Crystal record: Ba4Y4SbAs3 (Amm2)

This crystal was modelled from BaYBi (I4/mmm) by replacing Bi by As, then replacing 25% of the As by Sb in an ordered pattern.

How was it computed?
Structure relaxed by r2SCAN in the program VASP. Relaxed separately: PBEsol (VASP) and the machine-learned potential MACE-MPA-0.

Computing times, on virtual CPUs of a shared Intel Xeon server
Method | k-points | One run
r2SCAN (VASP) | 5×5×5 | not given
r2SCAN (GPAW) | 5×5×5 | 46 min on 8 CPUs
PBEsol (VASP) | 5×5×5 | not given
MACE-MPA-0 | n/a | under 1 s on 1 CPU
One run is the wall time to compute the 12-atom cell from scratch, at fixed geometry with those k-points, plus any analysis of its bands, orbitals and charges, which differs between methods.

The density of states is a broadened average over interpolated bands, and can be 20% or more from the value at the Fermi level itself.

Where are the atoms?
Orthorhombic, Amm2 (No. 38), with a = 6.696 Å, b = 6.692 Å, c = 17.456 Å
Y 8f (0.255, 0.252, 0.4972)
Ba 2a (0, 0, 0.8261), 2b (1/2, 0, 0.3185), 2b (1/2, 0, 0.6812), 2a (0, 0, 0.1806)
Sb 2a (0, 0, 0.6208)
As 2b (1/2, 0, 0.1122), 2b (1/2, 0, 0.8846), 2a (0, 0, 0.3871)

What does the calculation predict?
Formation energy (eV/atom): r2SCAN gives −1.049, PBEsol gives −0.918, MACE-MPA-0 gives −0.884
Volume per atom (Å³): r2SCAN gives 32.59, PBEsol gives 30.95, MACE-MPA-0 gives 33.22
Bulk modulus (GPa): MACE-MPA-0 gives 25
Density of states within 0.4 eV of E_F (states/eV per atom): r2SCAN gives 1.02, PBEsol gives 1.04

It has no band gap in r2SCAN, and the states at the Fermi level are mainly Y d.

What is known of its stability?
At 0 K, MACE-MPA-0 finds no imaginary vibration in a supercell of 48 atoms. Its r2SCAN energy of mixing from BaYAs and BaYSb in the I4/mmm structure is +11 meV/atom.